Relaxed structures: LiGaTe2

Films of LiGaTe2 with (110) faces were cut to different thicknesses. Each has the bulk's composition, and bare surfaces. Indices refer to the conventional cell of the ordered crystal (I-42d). On the tetragonal axes of the simpler crystal in which Li and Ga aren't told apart, (110) is of the type {100}. The in-plane lattice was held at the bulk's, and all atoms relaxed.

LiGaTe2 (I-42d), relaxed in PBE (GPAW):
{"group": "I-42d", "cell": {"a": 6.404, "c": 11.987}, "sites": [["Ga", "4a", 0, 0, 0], ["Li", "4b", 0, 0, 0.5], ["Te", "8d", 0.2352, 0.75, 0.125]]}

The (110) surface of LiGaTe2 (I-42d), 4.5 Å film, relaxed in PBE (GPAW):
8
Lattice="7.5119 0.0003 0 -2.053 7.2259 0 0 0 15.3981" pbc="T T F"
Te 5.002 4.701 6.073
Te 2.426 1.057 6.581
Ga 3.088 3.546 7.206
Li 5.522 6.955 7.562
Li 6.548 3.342 7.836
Ga 2.062 7.159 8.192
Te 1.399 4.67 8.817
Te 6.029 1.088 9.325

The (110) surface of LiGaTe2 (I-42d), 6.8 Å film, relaxed in PBE (GPAW):
12
Lattice="7.5119 0.0003 0 -2.053 7.2259 0 0 0 17.6621" pbc="T T F"
Te 5.273 4.5 6.237
Te 2.677 1.001 6.562
Li -2.01 7.16 6.856
Ga 3.116 3.548 7.06
Te 1.373 4.621 8.687
Ga 3.684 0.055 8.831
Li 6.141 3.874 8.831
Te 6.172 1.03 8.975
Ga -1.884 6.872 10.602
Li 2.805 3.59 10.806
Te 2.498 0.765 11.1
Te 5.301 4.537 11.425

The (110) surface of LiGaTe2 (I-42d), 9.1 Å film, relaxed in PBE (GPAW):
16
Lattice="7.5119 0.0003 0 -2.053 7.2259 0 0 0 19.9261" pbc="T T F"
Te 5.206 4.451 6.128
Te 2.66 0.983 6.553
Li -1.963 7.037 6.914
Ga 3.118 3.513 7.138
Li 6.295 3.731 8.573
Ga 3.674 0.043 8.806
Te 1.448 4.597 8.85
Te 6.178 0.937 8.939
Te 2.422 0.937 10.987
Ga 7.43 0.044 11.12
Te 5.204 4.597 11.076
Li 2.539 3.731 11.353
Ga -0.638 3.513 12.788
Li 1.793 7.037 13.012
Te 6.416 0.983 13.373
Te 1.45 4.451 13.798
